Crystal record: NiGaAl2 (P42/mnm)

The starting structure is that of FeGa3 (P42/mnm), with Fe replaced by Ni, and the Ga on one of its sites replaced by Al.

VASP relaxed the atoms and the lattice in PBE, with PBE PAW potentials (Al, Ni_pv, Ga_d), a 520 eV cutoff, Gaussian smearing of 0.1 eV and 4×4×4 k-points along the computed cell's own vectors. The spins are collinear and spin–orbit coupling is left out, so no moment has an orbital part. An atom's moment is the part within a sphere round it, so the atoms' moments needn't add up to the cell's.

Computing times, on virtual CPUs of a shared Intel Xeon server
Method | k-points | Work | Runs | Total CPU time
PBE (VASP) | 4×4×4 | 1 cell of 16 atoms, relaxed | 5 | 58 min
A total includes any relaxation, mostly from another method's geometry, and further runs for band edges, spin states, other properties or references, whose cells and meshes can differ.

The PBE formation energy is against the pure elements, each relaxed by the same method, and has no fitted corrections. In a test on known compounds, such values lay typically 0.05 eV per atom from measured enthalpies, and over 0.18 in one case of ten. It doesn't show whether the crystal is stable against other compounds.

Property | Method and value
Net spin moment of the 16-atom cell | PBE gives 0.00 μB
Formation energy | PBE gives −0.288 eV/atom
Volume | PBE gives 15.76 Å³ per atom

In PBE the state given has no atom with a moment of 0.1 μB or more, and no gap or one of under 0.1 eV. Its spins started with sizes of 1.5 μB on Ni. The crystal was first relaxed from a start with parallel spins, and two other patterns of signs were then tried at that geometry. Both ended with much the same moments as the first. An order that wasn't tried may lie lower. The relaxation kept the symmetry of the atoms and their starting spins. Any distortions of under 0.02 Å were then averaged out.

The crystal is tetragonal, P42/mnm (No. 136), with a = 6.223 Å, c = 6.512 Å. These and the sites are of the conventional cell, and the computed one has 16 atoms.

Element | Site | Position | Spin moment in PBE (μB)
Al | 8j | 0.1599, 0.1599, 0.2598 | 0.00
Ni | 4f | 0.3520, 0.3520, 0 | 0.00
Ga | 4c | 0, 1/2, 0 | 0.00